Relaxed structures: Mg2Zr2Zn

In Mg2Zr2Zn, every Zn atom was replaced by Al, Ga or Cd. Each began in the structure of Mg2Zr2Zn, and the atoms and the lattice relaxed within its symmetry.

Mg2Zr2Zn (I4/mmm), relaxed in optB86b-vdW (VASP):
{"group": "I4/mmm", "cell": {"a": 3.144, "c": 20.593}, "sites": [["Mg", "4e", 0, 0, 0.197], ["Zn", "2a", 0, 0, 0], ["Zr", "4e", 0, 0, 0.4108]]}

Mg2Zr2Zn (I4/mmm), relaxed in r2SCAN+rVV10+SOC (our DFT code):
{"group": "I4/mmm", "cell": {"a": 3.155, "c": 20.508}, "sites": [["Mg", "4e", 0, 0, 0.1976], ["Zn", "2a", 0, 0, 0], ["Zr", "4e", 0, 0, 0.4109]]}

Mg2Zr2Zn (I4/mmm), relaxed in rMS-RPBEl (VASP):
{"group": "I4/mmm", "cell": {"a": 3.172, "c": 20.779}, "sites": [["Mg", "4e", 0, 0, 0.1961], ["Zn", "2a", 0, 0, 0], ["Zr", "4e", 0, 0, 0.4119]]}

Mg2Zr2Zn (I4/mmm), relaxed in WC (SIESTA):
{"group": "I4/mmm", "cell": {"a": 3.116, "c": 20.628}, "sites": [["Mg", "4e", 0, 0, 0.1966], ["Zn", "2a", 0, 0, 0], ["Zr", "4e", 0, 0, 0.4117]]}

Mg2Zr2Al (I4/mmm), relaxed in PBEsol (our DFT code):
{"group": "I4/mmm", "cell": {"a": 3.014, "c": 22.718}, "sites": [["Al", "2a", 0, 0, 0], ["Mg", "4e", 0, 0, 0.1956], ["Zr", "4e", 0, 0, 0.4121]]}

Mg2Zr2Al (I4/mmm), relaxed in r2SCAN+rVV10+SOC (our DFT code):
{"group": "I4/mmm", "cell": {"a": 3.032, "c": 22.841}, "sites": [["Al", "2a", 0, 0, 0], ["Mg", "4e", 0, 0, 0.1963], ["Zr", "4e", 0, 0, 0.412]]}

Mg2Zr2Ga (I4/mmm), relaxed in PBEsol (our DFT code):
{"group": "I4/mmm", "cell": {"a": 3.022, "c": 22.393}, "sites": [["Ga", "2a", 0, 0, 0], ["Mg", "4e", 0, 0, 0.1951], ["Zr", "4e", 0, 0, 0.414]]}

Mg2Zr2Ga (I4/mmm), relaxed in r2SCAN+rVV10+SOC (our DFT code):
{"group": "I4/mmm", "cell": {"a": 3.04, "c": 22.512}, "sites": [["Ga", "2a", 0, 0, 0], ["Mg", "4e", 0, 0, 0.1958], ["Zr", "4e", 0, 0, 0.4138]]}

Mg2Zr2Cd (I4/mmm), relaxed in optB86b-vdW (VASP):
{"group": "I4/mmm", "cell": {"a": 3.149, "c": 21.758}, "sites": [["Cd", "2a", 0, 0, 0], ["Mg", "4e", 0, 0, 0.1997], ["Zr", "4e", 0, 0, 0.4017]]}

Mg2Zr2Cd (I4/mmm), relaxed in r2SCAN+rVV10+SOC (our DFT code):
{"group": "I4/mmm", "cell": {"a": 3.167, "c": 21.605}, "sites": [["Cd", "2a", 0, 0, 0], ["Mg", "4e", 0, 0, 0.2002], ["Zr", "4e", 0, 0, 0.4019]]}

Mg2Zr2Cd (I4/mmm), relaxed in rMS-RPBEl (VASP):
{"group": "I4/mmm", "cell": {"a": 3.19, "c": 21.849}, "sites": [["Cd", "2a", 0, 0, 0], ["Mg", "4e", 0, 0, 0.1986], ["Zr", "4e", 0, 0, 0.4032]]}

Mg2Zr2Cd (I4/mmm), relaxed in HSE06 (our DFT code):
{"group": "I4/mmm", "cell": {"a": 3.169, "c": 21.82}, "sites": [["Cd", "2a", 0, 0, 0], ["Mg", "4e", 0, 0, 0.1996], ["Zr", "4e", 0, 0, 0.4009]]}

Mg2Zr2Cd (I4/mmm), relaxed in WC (SIESTA):
{"group": "I4/mmm", "cell": {"a": 3.123, "c": 21.793}, "sites": [["Cd", "2a", 0, 0, 0], ["Mg", "4e", 0, 0, 0.1994], ["Zr", "4e", 0, 0, 0.4026]]}

Mg2Zr2Cd (I4/mmm), held on the lattice of Mg2Zr2Zn, relaxed in r2SCAN (our DFT code):
{"group": "I4/mmm", "cell": {"a": 3.164, "c": 20.567}, "sites": [["Cd", "2a", 0, 0, 0], ["Mg", "4e", 0, 0, 0.2024], ["Zr", "4e", 0, 0, 0.4001]]}

Mg2Zr2Cd (I4/mmm), held on the lattice of Mg2Zr2Zn, relaxed in PBEsol (our DFT code):
{"group": "I4/mmm", "cell": {"a": 3.125, "c": 20.568}, "sites": [["Cd", "2a", 0, 0, 0], ["Mg", "4e", 0, 0, 0.2015], ["Zr", "4e", 0, 0, 0.4008]]}

Mg2Zr2Cd (I4/mmm), held on the lattice of Mg2Zr2Zn, relaxed in r2SCAN+rVV10+SOC (our DFT code):
{"group": "I4/mmm", "cell": {"a": 3.155, "c": 20.507}, "sites": [["Cd", "2a", 0, 0, 0], ["Mg", "4e", 0, 0, 0.2024], ["Zr", "4e", 0, 0, 0.4003]]}
